Crystal record: Ga3B2NAs4 (R3m)

Ga3B2NAs4 was modelled from Ga3B2NP4 (R3m; itself made from GaP by substitution) by replacing P by As.

Structure relaxed by r2SCAN in our DFT code. Relaxed separately: PBEsol (our DFT code) and the machine-learned potential PET-MAD-S 1.6.

Computing times, on virtual CPUs of a shared Intel Xeon server
Method | k-points | One run
r2SCAN (our DFT code) | 10×10×10 | 3 min on 2 CPUs
r2SCAN (VASP) | 10×10×10 | not given
PBEsol (our DFT code) | 10×10×10 | 2.7 min on 1 CPU
MS2 (VASP) | 10×10×10 | not given
SCAN+rVV10 (VASP) | 10×10×10 | not given
HSE03 (our DFT code) | 10×10×10 | 2 min on 16 CPUs
HSE06 (our DFT code) | 10×10×10 | 2.3 min on 16 CPUs
PET-MAD-S 1.6 | n/a | under 1 s on 1 CPU
One run is the wall time to compute the 10-atom cell from scratch, at fixed geometry with those k-points, plus any analysis of its bands, orbitals and charges, which differs between methods.

The density of states is a broadened average over interpolated bands, and can be 20% or more from the value at the Fermi level itself.

The crystal is trigonal (R3m). Its primitive cell in extended XYZ format, in Å:
10
Lattice="-3.5925 0 0 1.7962 -3.1112 0 1.7962 1.0371 14.91" pbc="T T T"
B 0 -2.074 14.773
B 0 -2.074 6.062
N 1.796 -1.037 9.716
As 0 -2.074 12.71
As 0 0 6.715
As 0 -2.074 3.992
As -1.796 -1.037 0.523
Ga 1.796 -1.037 11.655
Ga 0 0 9.177
Ga -1.796 -1.037 2.953

At 0 K, PET-MAD-S 1.6 finds no imaginary vibration in a supercell of 40 atoms.

Property | r2SCAN | PBEsol | PET-MAD-S 1.6
Formation energy (eV/atom) | −0.068 | 0.011 | −0.084
Volume per atom (Å³) | 16.66 | 16.52 | 16.57
Bulk modulus (GPa) | n/a | n/a | 103
Density of states at E_F (states/eV per atom) | 0.05 | 0.08 | n/a

It has no band gap in r2SCAN. It has none in HSE03 or HSE06 either.